Relaxed structures: In2AlNSb2

Superlattices of In2AlNSb2 and In2AlPSb2 were built with (001) interfaces. Each has n planes of N and then n of P, and n was varied. Indices refer to the conventional cell of the ordered crystal (I-4m2). Each stands free: its atoms and lattice relaxed, so the two kinds of layer share one in-plane lattice. The two pure crystals are given unstrained, in the same structure.

In4Al2PNSb4 (P-4m2), 2 + 2 superlattice, relaxed in PBEsol (Quantum ESPRESSO):
{"group": "P-4m2", "cell": {"a": 4.26, "c": 36.034}, "sites": [["Al", "1a", 0, 0, 0], ["Al", "1d", 0, 0, 0.5], ["Al", "2f", 0.5, 0.5, 0.2642], ["In", "2e", 0, 0, 0.1719], ["In", "2e", 0, 0, 0.3567], ["In", "2f", 0.5, 0.5, 0.0922], ["In", "2f", 0.5, 0.5, 0.4075], ["N", "2g", 0, 0.5, 0.3821], ["P", "2g", 0, 0.5, 0.868], ["Sb", "2g", 0, 0.5, 0.043], ["Sb", "2g", 0, 0.5, 0.221], ["Sb", "2g", 0, 0.5, 0.5428], ["Sb", "2g", 0, 0.5, 0.6932]]}
